Relaxed structures: Zr2Sn

One point defect at a time was put into Zr2Sn: Zr vacancy (site 1 of 2); Sn-on-Zr antisite (site 2 of 2); Zr interstitial. The perfect cell has 24 atoms. Its lattice was held, and the atoms relaxed.

A neutral Zr vacancy (site 1 of 2) in Zr2Sn (Pnma), 24-atom cell, relaxed in r2SCAN:
23
Lattice="-6.0011 4.8423 0 6.0011 4.8423 0 0 -4.8423 -9.2244" pbc="T T T"
Zr -2.086 1.211 -8.875
Zr 3.929 1.211 -8.895
Sn -4.972 1.211 -7.997
Sn 1.059 1.211 -8.026
Zr -0.652 -1.2 -7.396
Zr -0.652 3.622 -7.396
Zr 2.381 -1.206 -6.463
Zr 2.381 3.627 -6.463
Sn -1.941 1.211 -5.82
Sn 4.116 1.211 -5.815
Zr 0.982 1.211 -4.975
Zr 0.979 6.053 -4.922
Zr -0.966 -1.094 -4.21
Zr -0.966 3.516 -4.21
Sn -4.05 3.581 -3.374
Sn 1.951 3.682 -3.374
Zr -2.361 6.053 -2.802
Zr 0.587 1.211 -1.922
Zr 0.603 6.053 -1.825
Sn -1.076 3.632 -1.212
Sn 4.925 3.631 -1.212
Zr 2.079 3.595 -0.352
Zr -3.922 3.669 -0.352

A neutral Zr vacancy (site 1 of 2) in Zr2Sn (Pnma), 24-atom cell, relaxed in PBEsol:
23
Lattice="-5.9242 4.8054 0 5.9242 4.8054 0 0 -4.8054 -9.1148" pbc="T T T"
Zr -2.069 1.201 -8.769
Zr 3.868 1.201 -8.806
Sn -4.928 1.201 -7.903
Sn 1.029 1.201 -7.927
Zr -0.663 -1.189 -7.31
Zr -0.663 3.592 -7.31
Zr 2.334 -1.198 -6.384
Zr 2.334 3.601 -6.384
Sn 4.054 1.201 -5.756
Sn -1.924 1.201 -5.734
Zr 0.983 1.201 -4.914
Zr 0.962 6.007 -4.863
Zr -0.933 -1.1 -4.169
Zr -0.933 3.502 -4.169
Sn -3.972 3.548 -3.33
Sn 1.952 3.66 -3.33
Zr -2.313 6.007 -2.77
Zr 0.594 1.201 -1.895
Zr 0.611 6.007 -1.803
Sn -1.057 3.606 -1.203
Sn 4.867 3.602 -1.203
Zr -3.881 3.641 -0.339
Zr 2.043 3.567 -0.339

A neutral Sn-on-Zr antisite (site 2 of 2) in Zr2Sn (Pnma), 24-atom cell, relaxed in r2SCAN:
24
Lattice="-6.0011 4.8423 0 6.0011 4.8423 0 0 -4.8423 -9.2244" pbc="T T T"
Zr 3.93 1.211 -8.902
Sn -2.302 1.211 -8.818
Sn 1.153 1.211 -7.992
Sn -5.157 1.211 -7.917
Zr -0.687 -1.091 -7.488
Zr -0.687 3.512 -7.488
Zr 2.324 -1.241 -6.42
Zr 2.324 3.662 -6.42
Sn 4.053 1.211 -5.888
Sn -1.971 1.211 -5.71
Zr 0.921 1.211 -4.988
Zr 0.909 6.053 -4.913
Zr -0.886 -1.21 -4.292
Zr -0.886 3.631 -4.292
Sn -4.023 3.642 -3.366
Sn 1.978 3.621 -3.366
Zr -2.303 6.053 -2.824
Zr -2.33 1.211 -2.742
Zr 0.717 1.211 -1.821
Zr 0.675 6.053 -1.815
Sn -0.988 3.592 -1.298
Sn 5.013 3.672 -1.298
Zr 2.113 3.613 -0.318
Zr -3.889 3.651 -0.318

A neutral Sn-on-Zr antisite (site 2 of 2) in Zr2Sn (Pnma), 24-atom cell, relaxed in PBEsol:
24
Lattice="-5.9242 4.8054 0 5.9242 4.8054 0 0 -4.8054 -9.1148" pbc="T T T"
Zr 3.873 1.201 -8.804
Sn -2.239 1.201 -8.745
Sn 1.117 1.201 -7.892
Sn -5.083 1.201 -7.824
Zr -0.692 -1.096 -7.392
Zr -0.692 3.499 -7.392
Zr 2.281 -1.228 -6.338
Zr 2.281 3.63 -6.338
Sn 3.991 1.201 -5.825
Sn -1.957 1.201 -5.654
Zr 0.907 1.201 -4.915
Zr 0.894 6.007 -4.85
Zr -0.877 -1.199 -4.246
Zr -0.877 3.602 -4.246
Sn -3.963 3.612 -3.32
Sn 1.961 3.596 -3.32
Zr -2.262 6.007 -2.806
Zr -2.289 1.201 -2.711
Zr 0.728 1.201 -1.795
Zr 0.672 6.007 -1.791
Sn -0.969 3.561 -1.283
Sn 4.955 3.647 -1.283
Zr -3.842 3.62 -0.304
Zr 2.082 3.588 -0.304

A neutral Zr interstitial in Zr2Sn (Pnma), 24-atom cell, relaxed in r2SCAN:
25
Lattice="-6.0011 4.8423 0 6.0011 4.8423 0 0 -4.8423 -9.2244" pbc="T T T"
Zr 0.396 3.729 -8.865
Zr 4.091 1.139 -8.806
Zr -1.91 1.476 -8.806
Sn 1.142 1.188 -7.92
Sn -4.859 1.427 -7.92
Zr -0.674 -1.114 -7.407
Zr -0.868 3.729 -6.818
Zr 2.322 3.729 -6.457
Zr 2.292 -1.114 -6.31
Sn -2.05 1.252 -5.77
Sn 3.951 1.363 -5.77
Zr 0.847 1.342 -4.922
Zr 0.847 6.115 -4.922
Zr -0.912 -1.114 -4.403
Zr -0.959 3.729 -4.164
Sn -4.107 3.729 -3.381
Sn 1.945 3.729 -3.348
Zr -2.323 1.398 -2.762
Zr -2.323 6.059 -2.762
Zr 0.743 1.193 -1.764
Zr 0.743 6.265 -1.764
Sn 4.627 3.729 -1.678
Sn -0.7 3.729 -1.218
Zr -3.343 3.729 -0.451
Zr 2.114 3.729 -0.291

A neutral Zr interstitial in Zr2Sn (Pnma), 24-atom cell, relaxed in PBEsol:
25
Lattice="-5.9242 4.8054 0 5.9242 4.8054 0 0 -4.8054 -9.1148" pbc="T T T"
Zr 0.387 3.7 -8.762
Zr 4.036 1.139 -8.712
Zr -1.888 1.456 -8.712
Sn 1.117 1.178 -7.82
Sn -4.807 1.417 -7.82
Zr -0.686 -1.105 -7.323
Zr -0.876 3.7 -6.74
Zr 2.27 3.7 -6.37
Zr 2.246 -1.105 -6.235
Sn -2.037 1.242 -5.704
Sn 3.888 1.353 -5.704
Zr 0.832 1.334 -4.851
Zr 0.832 6.066 -4.851
Zr -0.893 -1.105 -4.371
Zr -0.943 3.7 -4.108
Sn -4.048 3.7 -3.339
Sn 1.935 3.7 -3.307
Zr -2.284 1.391 -2.729
Zr -2.284 6.009 -2.729
Zr 0.746 1.185 -1.739
Sn 4.578 3.7 -1.673
Zr 0.746 6.215 -1.739
Sn -0.667 3.7 -1.202
Zr -3.281 3.7 -0.446
Zr 2.102 3.7 -0.278
